Relaxed structures: CdP2

In CdP2, one P atom in 16 was replaced by Si, S or Ge. All runs used one cell of 24 atoms, in which the atoms and the lattice relaxed.

Si substituting for P in CdP2 (I4122), 1 in 16, relaxed in r2SCAN (VASP):
24
Lattice="0 7.7231 -4.5016 0 7.7079 4.4753 7.8317 -0.0076 4.4884" pbc="T T T"
P 1.924 8.255 -2.795
P 0.604 9.635 -1.699
Cd 3.893 7.709 -1.14
P 1.924 3.324 -0.591
P 1.951 10.984 -0.59
P 4.535 5.772 0.544
P 3.275 9.643 0.545
Cd 0.014 3.867 1.114
P 5.876 7.102 1.655
P 1.951 8.302 1.679
Cd 3.893 11.578 2.23
Cd 4.017 3.766 2.255
P 7.212 5.782 2.795
P 0.604 9.652 2.789
Cd 4.017 7.798 3.335
P 5.876 4.461 3.936
P 5.875 12.146 3.889
Cd 0.014 7.697 4.477
Cd 7.81 7.732 4.493
P 4.535 5.791 5.046
Si 3.287 9.636 5.033
Cd 7.81 11.54 5.573
P 5.875 7.126 6.178
P 7.207 5.774 7.284

Si substituting for P in CdP2 (I4122), 1 in 16, relaxed in PBEsol (VASP):
24
Lattice="0 7.6258 -4.4455 0 7.6198 4.435 7.7544 -0.003 4.4402" pbc="T T T"
P 1.906 8.124 -2.76
P 0.583 9.516 -1.672
Cd 3.855 7.617 -1.122
P 1.906 3.312 -0.578
P 1.933 10.88 -0.576
P 4.463 5.702 0.549
P 3.264 9.528 0.548
Cd 0.011 3.82 1.107
P 5.82 7.043 1.64
P 1.933 8.176 1.673
Cd 3.979 3.722 2.241
Cd 3.855 11.439 2.219
P 7.167 5.715 2.771
P 0.583 9.54 2.769
Cd 3.979 7.709 3.301
P 5.82 4.387 3.902
P 5.811 11.976 3.863
Cd 0.011 7.611 4.436
Cd 7.733 7.643 4.457
P 4.463 5.729 4.994
Si 3.282 9.525 4.989
Cd 7.733 11.408 5.521
P 5.811 7.074 6.115
P 7.15 5.712 7.211

S substituting for P in CdP2 (I4122), 1 in 16, relaxed in r2SCAN (VASP):
24
Lattice="0 7.7303 -4.5367 0 7.7655 4.5991 7.7194 0.0176 4.5679" pbc="T T T"
P 1.919 8.34 -2.798
P 0.606 9.687 -1.687
Cd 3.919 7.79 -1.112
P 1.919 3.268 -0.581
P 1.925 11 -0.514
Cd 0.015 7.727 0.012
P 4.48 5.813 0.564
P 3.283 9.687 0.61
Cd 0.015 11.647 1.208
P 5.8 7.144 1.728
P 1.925 8.374 1.734
Cd 3.919 11.584 2.332
Cd 3.755 4.079 2.371
P 7.132 5.822 2.878
P 0.606 9.687 2.906
Cd 3.755 7.565 3.385
P 5.8 4.5 4.029
P 5.809 12.228 4.051
Cd 7.714 15.503 4.625
P 4.48 5.831 5.192
S 3.199 9.705 5.178
Cd 7.714 3.906 5.73
P 5.809 7.181 6.304
P 7.135 5.84 7.446

S substituting for P in CdP2 (I4122), 1 in 16, relaxed in PBEsol (VASP):
24
Lattice="0 7.6479 -4.4969 0 7.674 4.5439 7.6237 0.0131 4.5204" pbc="T T T"
P 1.896 8.225 -2.777
P 0.568 9.582 -1.677
Cd 3.871 7.704 -1.111
P 1.896 3.257 -0.578
P 1.9 10.9 -0.515
Cd 0.019 7.64 0
P 4.401 5.751 0.548
P 3.27 9.578 0.594
Cd 0.019 11.516 1.189
P 5.723 7.093 1.708
P 1.9 8.255 1.704
Cd 3.701 4.028 2.328
Cd 3.871 11.452 2.3
P 7.064 5.754 2.843
P 0.568 9.574 2.866
Cd 3.701 7.48 3.357
P 5.723 4.415 3.978
P 5.744 12.065 3.997
Cd 7.621 15.324 4.566
P 4.401 5.757 5.138
S 3.182 9.591 5.115
Cd 7.621 3.858 5.663
P 5.744 7.117 6.232
P 7.08 5.767 7.363

Ge substituting for P in CdP2 (I4122), 1 in 16, relaxed in r2SCAN (VASP):
24
Lattice="0 7.7509 -4.504 0 7.7419 4.4885 7.8171 -0.0045 4.4962" pbc="T T T"
P 1.919 8.276 -2.779
P 0.601 9.666 -1.707
Cd 3.867 7.724 -1.126
P 1.919 3.347 -0.605
P 1.938 11.01 -0.578
P 4.539 5.797 0.545
P 3.28 9.682 0.552
Cd 0.03 3.891 1.118
P 5.876 7.127 1.659
P 1.938 8.355 1.682
Cd 3.867 11.641 2.231
Cd 3.936 3.899 2.304
P 7.21 5.807 2.804
P 0.601 9.699 2.811
Cd 3.936 7.715 3.305
P 5.876 4.487 3.949
P 5.866 12.194 3.897
Cd 0.03 7.723 4.49
Cd 7.78 7.776 4.497
Ge 3.408 9.678 5.049
P 4.539 5.817 5.064
Cd 7.78 11.58 5.6
P 5.866 7.162 6.2
P 7.198 5.802 7.301

Ge substituting for P in CdP2 (I4122), 1 in 16, relaxed in PBEsol (VASP):
24
Lattice="0 7.654 -4.4542 0 7.6475 4.4429 7.7403 -0.0033 4.4486" pbc="T T T"
P 1.904 8.149 -2.754
P 0.578 9.545 -1.689
Cd 3.828 7.628 -1.114
P 1.904 3.33 -0.591
P 1.917 10.901 -0.567
P 4.474 5.726 0.542
P 3.27 9.563 0.549
Cd 0.029 3.843 1.108
P 5.823 7.068 1.643
P 1.917 8.226 1.665
Cd 3.828 11.498 2.212
Cd 3.886 3.866 2.287
P 7.167 5.736 2.776
P 0.578 9.581 2.787
Cd 3.886 7.606 3.265
P 5.823 4.404 3.909
P 5.805 12.013 3.86
Cd 0.029 7.629 4.444
Cd 7.703 7.682 4.453
P 4.474 5.746 5.01
Ge 3.409 9.56 4.998
Cd 7.703 11.438 5.542
P 5.805 7.106 6.135
P 7.142 5.733 7.225
